Relaxed structures: Ca4Cu

In Ca4Cu, one Cu atom in 6 was replaced by Li, Zn or Ag. All runs used one cell of 30 atoms, in which the atoms and the lattice relaxed.

Ca4Cu (Cc), relaxed in r2SCAN:
{"group": "Cc", "cell": {"a": 9.644, "b": 9.669, "c": 7.377, "beta": 90.38}, "sites": [["Ca", "4a", 0.0336, 0.3007, 0.8408], ["Ca", "4a", 0.2, 0.0329, 0.1569], ["Ca", "4a", 0.2995, 0.4658, 0.1612], ["Ca", "4a", 0.4662, 0.2013, 0.8409], ["Cu", "4a", 0.2507, 0.2507, 0.5002]]}

Ca4Cu (Cc), relaxed in PBEsol:
{"group": "Cc", "cell": {"a": 9.492, "b": 9.51, "c": 7.238, "beta": 90.25}, "sites": [["Ca", "4a", 0.0355, 0.3007, 0.8396], ["Ca", "4a", 0.1996, 0.0352, 0.1592], ["Ca", "4a", 0.3001, 0.4642, 0.1615], ["Ca", "4a", 0.4644, 0.2004, 0.8397], ["Cu", "4a", 0.2504, 0.2503, 0.5001]]}

Ca4Cu (Cc), relaxed in r2SCAN+rVV10:
{"group": "Cc", "cell": {"a": 9.602, "b": 9.63, "c": 7.334, "beta": 90.54}, "sites": [["Ca", "4a", 0.0339, 0.302, 0.8404], ["Ca", "4a", 0.1992, 0.0329, 0.156], ["Ca", "4a", 0.3001, 0.4651, 0.1629], ["Ca", "4a", 0.4658, 0.2013, 0.8404], ["Cu", "4a", 0.251, 0.2512, 0.5003]]}

Ca4Cu (Cc), relaxed in HSE06:
{"group": "Cc", "cell": {"a": 9.745, "b": 9.785, "c": 7.501, "beta": 90.86}, "sites": [["Ca", "4a", 0.0351, 0.3022, 0.842], ["Ca", "4a", 0.1991, 0.0339, 0.1534], ["Ca", "4a", 0.2997, 0.4637, 0.162], ["Ca", "4a", 0.4645, 0.2018, 0.8422], ["Cu", "4a", 0.2516, 0.2514, 0.5003]]}

Li substituting for Cu in Ca4Cu (Cc), 1 in 6, relaxed in r2SCAN:
30
Lattice="6.8836 -6.8675 0.0014 -6.888 -0.003 -7.4334 6.8974 6.8827 -7.4393" pbc="T T T"
Ca 4.494 1.736 -13.552
Ca 2.452 5.194 -13.528
Ca 1.103 1.828 -12.302
Ca -1.202 4.924 -12.271
Cu 3.444 3.436 -11.127
Ca 1.877 -1.099 -10.013
Ca -1.795 1.143 -9.984
Ca 5.078 1.078 -9.968
Ca 8.633 -1.11 -9.947
Ca 1.708 -4.478 -8.752
Ca 5.137 4.47 -8.747
Ca -1.525 -2.299 -8.572
Ca 5.28 -2.317 -8.59
Ca 1.626 2.305 -8.63
Ca 8.416 2.353 -8.509
Li 6.9 6.861 -7.45
Cu 0.023 0.03 -7.437
Cu 6.865 -0.009 -7.418
Ca 2.319 -1.599 -6.319
Ca 9.202 -1.573 -6.274
Ca -2.332 1.586 -6.313
Ca 4.562 1.579 -6.26
Ca -1.064 -1.771 -4.855
Ca 5.775 -1.822 -4.903
Ca 1.105 1.808 -4.929
Ca 1.2 -4.928 -4.788
Cu 3.509 -3.379 -3.841
Cu 3.405 3.398 -3.722
Ca 4.886 -5.658 -2.612
Ca 1.988 -1.198 -2.612

Li substituting for Cu in Ca4Cu (Cc), 1 in 6, relaxed in PBEsol:
30
Lattice="6.7725 -6.7617 0 -6.7739 -0.0014 -7.2955 6.7783 6.7674 -7.2983" pbc="T T T"
Ca 4.41 1.702 -13.296
Ca 2.41 5.101 -13.275
Ca 1.074 1.781 -12.093
Ca -1.166 4.854 -12.037
Cu 3.382 3.373 -10.917
Ca 1.83 -1.074 -9.817
Ca 5.002 1.048 -9.767
Ca -1.754 1.113 -9.787
Ca 8.487 -1.089 -9.749
Ca 1.686 -4.398 -8.591
Ca 5.053 4.384 -8.581
Ca 1.607 2.276 -8.481
Ca -1.523 -2.286 -8.433
Ca 5.182 -2.293 -8.436
Ca 8.304 2.327 -8.374
Cu 0.015 0.02 -7.308
Cu 6.756 -0.005 -7.279
Li 6.782 6.75 -7.305
Ca 2.289 -1.582 -6.193
Ca -2.308 1.57 -6.186
Ca 9.064 -1.57 -6.145
Ca 4.471 1.563 -6.129
Ca 5.683 -1.786 -4.82
Ca -1.041 -1.742 -4.785
Ca 1.07 1.774 -4.848
Ca 1.17 -4.862 -4.703
Cu 3.446 -3.334 -3.73
Cu 3.349 3.345 -3.655
Ca 4.827 -5.602 -2.564
Ca 1.937 -1.152 -2.567

Li substituting for Cu in Ca4Cu (Cc), 1 in 6, relaxed in r2SCAN+rVV10:
30
Lattice="6.8575 -6.8388 0.0076 -6.8668 -0.0011 -7.3955 6.8694 6.859 -7.3968" pbc="T T T"
Ca 4.467 1.731 -13.472
Ca 2.443 5.188 -13.455
Ca 1.088 1.831 -12.23
Ca -1.195 4.912 -12.212
Cu 3.425 3.427 -11.062
Ca 1.863 -1.087 -9.954
Ca 8.596 -1.098 -9.883
Ca -1.797 1.131 -9.925
Ca 5.049 1.073 -9.905
Ca 1.694 -4.454 -8.696
Ca 5.12 4.454 -8.702
Ca 1.611 2.302 -8.578
Ca -1.524 -2.297 -8.534
Ca 5.256 -2.312 -8.548
Ca 8.377 2.352 -8.454
Cu 0.017 0.027 -7.397
Cu 6.833 -0.008 -7.371
Li 6.872 6.838 -7.409
Ca 2.317 -1.583 -6.282
Ca -2.329 1.583 -6.277
Ca 9.175 -1.559 -6.23
Ca 4.536 1.579 -6.216
Ca 5.76 -1.81 -4.883
Ca 1.092 1.808 -4.897
Ca 1.187 -4.902 -4.756
Ca -1.057 -1.762 -4.837
Cu 3.5 -3.363 -3.822
Cu 3.397 3.387 -3.701
Ca 4.86 -5.641 -2.59
Ca 1.98 -1.191 -2.596

Li substituting for Cu in Ca4Cu (Cc), 1 in 6, relaxed in HSE06:
30
Lattice="6.957 -6.9473 -0.005 -6.9634 -0.0118 -7.543 6.9491 6.9339 -7.5189" pbc="T T T"
Ca 4.52 1.71 -13.755
Ca 2.447 5.219 -13.74
Ca 1.089 1.813 -12.477
Ca -1.204 4.981 -12.426
Cu 3.462 3.445 -11.27
Ca 1.874 -1.124 -10.156
Ca 8.72 -1.136 -10.092
Ca -1.819 1.126 -10.12
Ca 5.125 1.063 -10.099
Ca 1.714 -4.543 -8.848
Ca 5.193 4.494 -8.818
Ca -1.571 -2.361 -8.697
Ca 5.319 -2.375 -8.701
Ca 1.641 2.325 -8.742
Ca 8.525 2.369 -8.642
Cu 0.006 0.011 -7.541
Cu 6.929 -0.022 -7.518
Li 6.95 6.915 -7.524
Ca 2.343 -1.635 -6.403
Ca 9.3 -1.624 -6.36
Ca -2.379 1.597 -6.39
Ca 4.584 1.593 -6.334
Ca 5.826 -1.851 -4.955
Ca 1.094 1.817 -4.985
Ca 1.185 -5.018 -4.878
Ca -1.08 -1.806 -4.924
Cu 3.519 -3.441 -3.842
Cu 3.432 3.426 -3.769
Ca 4.98 -5.762 -2.645
Ca 1.974 -1.177 -2.649

Zn substituting for Cu in Ca4Cu (Cc), 1 in 6, relaxed in r2SCAN:
30
Lattice="6.8504 -6.849 -0.0016 -6.8568 -0.0082 -7.3982 6.8389 6.8358 -7.3738" pbc="T T T"
Ca 4.503 1.628 -13.538
Ca 2.323 5.195 -13.546
Ca -1.176 4.982 -12.255
Ca 1.104 1.81 -12.248
Cu 3.414 3.406 -11.067
Ca 1.831 -1.138 -9.934
Ca 8.632 -1.15 -9.901
Ca -1.816 1.125 -9.907
Ca 5.02 1.097 -9.891
Ca 1.638 -4.535 -8.623
Ca -1.575 -2.304 -8.557
Ca 5.241 -2.311 -8.558
Ca 1.602 2.273 -8.566
Ca 5.19 4.501 -8.604
Ca 8.417 2.285 -8.532
Cu -0.003 -0.003 -7.39
Cu 6.825 -0.014 -7.381
Zn 6.834 6.833 -7.375
Ca 2.286 -1.603 -6.239
Ca 9.125 -1.596 -6.222
Ca -2.302 1.585 -6.224
Ca 4.545 1.579 -6.199
Ca 1.147 -5.001 -4.864
Ca -1.115 -1.81 -4.865
Ca 5.703 -1.836 -4.861
Ca 1.118 1.814 -4.882
Cu 3.429 -3.424 -3.709
Cu 3.408 3.4 -3.692
Ca 4.984 -5.699 -2.524
Ca 1.867 -1.152 -2.532

Zn substituting for Cu in Ca4Cu (Cc), 1 in 6, relaxed in PBEsol:
30
Lattice="6.7412 -6.7397 -0.0004 -6.7451 -0.0044 -7.259 6.7314 6.7295 -7.2422" pbc="T T T"
Ca 4.424 1.617 -13.283
Ca 2.302 5.109 -13.283
Ca 1.078 1.774 -12.032
Ca -1.137 4.913 -12.033
Cu 3.36 3.357 -10.862
Ca 1.792 -1.101 -9.737
Ca 8.485 -1.112 -9.704
Ca -1.774 1.098 -9.717
Ca 4.951 1.07 -9.703
Ca 1.622 -4.445 -8.471
Ca 5.099 4.421 -8.458
Ca -1.56 -2.278 -8.408
Ca 5.148 -2.284 -8.409
Ca 1.586 2.257 -8.418
Ca 8.295 2.27 -8.384
Cu 0.001 -0.001 -7.254
Cu 6.72 -0.011 -7.245
Zn 6.729 6.727 -7.244
Ca 2.267 -1.587 -6.114
Ca 8.999 -1.58 -6.096
Ca -2.28 1.572 -6.105
Ca 4.459 1.567 -6.08
Ca 1.119 -4.926 -4.774
Ca -1.081 -1.77 -4.784
Ca 5.63 -1.795 -4.783
Ca 1.087 1.777 -4.802
Cu 3.378 -3.365 -3.639
Cu 3.355 3.349 -3.627
Ca 4.91 -5.622 -2.476
Ca 1.83 -1.118 -2.479

Zn substituting for Cu in Ca4Cu (Cc), 1 in 6, relaxed in r2SCAN+rVV10:
30
Lattice="6.8224 -6.821 -0.0023 -6.8333 -0.0133 -7.3589 6.8054 6.8014 -7.3206" pbc="T T T"
Ca 2.309 5.167 -13.464
Ca 4.468 1.609 -13.446
Ca 1.082 1.797 -12.178
Ca -1.175 4.953 -12.181
Cu 3.392 3.38 -10.995
Ca 1.821 -1.135 -9.878
Ca 8.594 -1.147 -9.84
Ca -1.814 1.105 -9.838
Ca 4.994 1.077 -9.819
Ca 1.626 -4.519 -8.578
Ca -1.569 -2.311 -8.512
Ca 5.219 -2.318 -8.508
Ca 1.591 2.261 -8.517
Ca 8.379 2.274 -8.479
Ca 5.168 4.467 -8.549
Cu -0.012 -0.008 -7.346
Cu 6.789 -0.019 -7.332
Zn 13.62 -0.021 -7.324
Ca 2.279 -1.598 -6.205
Ca 9.09 -1.592 -6.183
Ca -2.306 1.575 -6.178
Ca 4.513 1.569 -6.148
Ca 1.1 1.808 -4.854
Ca 1.13 -4.979 -4.842
Ca -1.109 -1.805 -4.841
Ca 5.681 -1.831 -4.833
Cu 3.413 -3.416 -3.688
Cu 3.392 3.379 -3.666
Ca 4.961 -5.685 -2.502
Ca 1.862 -1.143 -2.52

Zn substituting for Cu in Ca4Cu (Cc), 1 in 6, relaxed in HSE06:
30
Lattice="6.925 -6.9237 -0.0023 -6.9476 -0.0251 -7.5309 6.8964 6.8927 -7.46" pbc="T T T"
Ca 2.33 5.216 -13.77
Ca 4.508 1.622 -13.745
Ca 1.072 1.797 -12.431
Ca -1.2 5.027 -12.432
Cu 3.424 3.412 -11.226
Ca 1.824 -1.162 -10.108
Ca 8.704 -1.172 -10.062
Ca -1.847 1.099 -10.062
Ca 5.065 1.074 -10.034
Ca 1.649 -4.595 -8.75
Ca -1.617 -2.369 -8.697
Ca 5.276 -2.374 -8.681
Ca 1.612 2.288 -8.684
Ca 5.226 4.514 -8.705
Ca 8.506 2.301 -8.642
Cu -0.029 -0.023 -7.507
Cu 6.877 -0.031 -7.483
Zn 6.886 6.888 -7.462
Ca 2.31 -1.638 -6.352
Ca 9.226 -1.634 -6.322
Ca -2.357 1.601 -6.318
Ca 4.564 1.597 -6.281
Ca 1.126 -5.077 -4.948
Ca 5.764 -1.853 -4.922
Ca -1.13 -1.832 -4.939
Ca 1.101 1.821 -4.941
Cu 3.453 -3.479 -3.767
Cu 3.438 3.423 -3.738
Ca 5.052 -5.787 -2.563
Ca 1.871 -1.151 -2.586

Ag substituting for Cu in Ca4Cu (Cc), 1 in 6, relaxed in r2SCAN:
30
Lattice="6.8559 -6.8552 -0.0012 -6.8608 -0.0062 -7.4022 6.8303 6.8284 -7.368" pbc="T T T"
Ca 2.309 5.186 -13.553
Ca 4.496 1.623 -13.54
Ca 1.097 1.8 -12.249
Ca -1.186 4.98 -12.249
Cu 3.406 3.396 -11.07
Ca 8.633 -1.164 -9.904
Ca 1.825 -1.143 -9.933
Ca -1.823 1.124 -9.907
Ca 5.016 1.09 -9.888
Ca 1.64 -4.54 -8.619
Ca -1.584 -2.3 -8.565
Ca 5.24 -2.318 -8.557
Ca 1.597 2.267 -8.564
Ca 5.181 4.493 -8.597
Ca 8.419 2.264 -8.533
Cu -0.009 -0.006 -7.392
Cu 6.822 -0.025 -7.375
Ag 6.825 6.826 -7.37
Ca 2.282 -1.604 -6.238
Ca 9.118 -1.611 -6.218
Ca -2.299 1.589 -6.219
Ca 4.543 1.575 -6.196
Ca 1.147 -5.003 -4.861
Ca -1.122 -1.808 -4.869
Ca 5.701 -1.839 -4.859
Ca 1.118 1.813 -4.877
Cu 3.428 -3.432 -3.704
Cu 3.404 3.4 -3.683
Ca 4.992 -5.705 -2.527
Ca 1.861 -1.156 -2.539

Ag substituting for Cu in Ca4Cu (Cc), 1 in 6, relaxed in PBEsol:
30
Lattice="6.7456 -6.745 -0.001 -6.7496 -0.0051 -7.261 6.7238 6.7222 -7.2321" pbc="T T T"
Ca 4.414 1.608 -13.28
Ca 2.29 5.096 -13.288
Ca 1.069 1.762 -12.03
Ca -1.145 4.91 -12.024
Cu 3.352 3.345 -10.86
Ca 1.787 -1.107 -9.732
Ca 8.487 -1.126 -9.704
Ca -1.781 1.095 -9.713
Ca 4.947 1.062 -9.694
Ca 1.623 -4.449 -8.464
Ca -1.57 -2.278 -8.414
Ca 5.147 -2.292 -8.405
Ca 1.581 2.249 -8.412
Ca 8.297 2.249 -8.384
Ca 5.092 4.41 -8.445
Cu -0.007 -0.006 -7.254
Cu 6.718 -0.021 -7.237
Ag 6.72 6.72 -7.234
Ca 2.263 -1.588 -6.109
Ca 8.992 -1.596 -6.089
Ca -2.277 1.575 -6.095
Ca 4.457 1.562 -6.073
Ca 1.114 -4.932 -4.776
Ca -1.088 -1.77 -4.787
Ca 5.628 -1.798 -4.778
Ca 1.086 1.775 -4.796
Cu 3.374 -3.374 -3.633
Cu 3.352 3.35 -3.619
Ca 4.921 -5.63 -2.475
Ca 1.822 -1.119 -2.483

Ag substituting for Cu in Ca4Cu (Cc), 1 in 6, relaxed in r2SCAN+rVV10:
30
Lattice="6.8275 -6.8269 -0.0016 -6.8377 -0.0118 -7.3629 6.7949 6.7925 -7.312" pbc="T T T"
Ca 2.293 5.157 -13.47
Ca 4.459 1.602 -13.444
Ca 1.073 1.787 -12.177
Ca -1.187 4.95 -12.174
Cu 3.382 3.368 -10.996
Ca 1.814 -1.142 -9.877
Ca 8.594 -1.163 -9.842
Ca -1.822 1.102 -9.836
Ca 4.988 1.069 -9.812
Ca 1.627 -4.525 -8.572
Ca -1.579 -2.309 -8.52
Ca 5.217 -2.326 -8.506
Ca 1.585 2.253 -8.513
Ca 8.38 2.251 -8.477
Ca 5.159 4.457 -8.539
Cu -0.02 -0.012 -7.347
Cu 6.783 -0.03 -7.325
Ag 13.613 -0.037 -7.315
Ca 2.273 -1.599 -6.204
Ca 9.081 -1.607 -6.179
Ca -2.304 1.579 -6.171
Ca 4.51 1.565 -6.142
Ca 1.127 -4.982 -4.84
Ca -1.117 -1.803 -4.846
Ca 5.677 -1.834 -4.831
Ca 1.099 1.807 -4.849
Cu 3.41 -3.425 -3.681
Cu 3.388 3.378 -3.656
Ca 4.971 -5.693 -2.503
Ca 1.855 -1.147 -2.527

Ag substituting for Cu in Ca4Cu (Cc), 1 in 6, relaxed in HSE06:
30
Lattice="6.9338 -6.9335 -0.0008 -6.9521 -0.0191 -7.5365 6.8837 6.8825 -7.4549" pbc="T T T"
Ca 2.309 5.209 -13.78
Ca 4.502 1.613 -13.749
Ca 1.064 1.788 -12.433
Ca -1.214 5.026 -12.429
Cu 3.414 3.4 -11.23
Ca 1.818 -1.168 -10.108
Ca 8.705 -1.191 -10.065
Ca -1.855 1.099 -10.065
Ca 5.059 1.066 -10.031
Ca 1.65 -4.602 -8.746
Ca -1.626 -2.364 -8.706
Ca 5.274 -2.383 -8.681
Ca 1.605 2.282 -8.682
Ca 5.217 4.506 -8.698
Ca 8.506 2.276 -8.642
Cu -0.035 -0.026 -7.509
Cu 6.873 -0.045 -7.479
Ag 6.872 6.878 -7.457
Ca 2.306 -1.64 -6.351
Ca 9.219 -1.652 -6.319
Ca -2.354 1.607 -6.315
Ca 4.563 1.591 -6.278
Ca 1.128 -5.08 -4.946
Ca 5.763 -1.858 -4.921
Ca -1.137 -1.828 -4.946
Ca 1.1 1.819 -4.938
Cu 3.454 -3.488 -3.759
Cu 3.433 3.421 -3.73
Ca 5.063 -5.796 -2.564
Ca 1.865 -1.157 -2.592
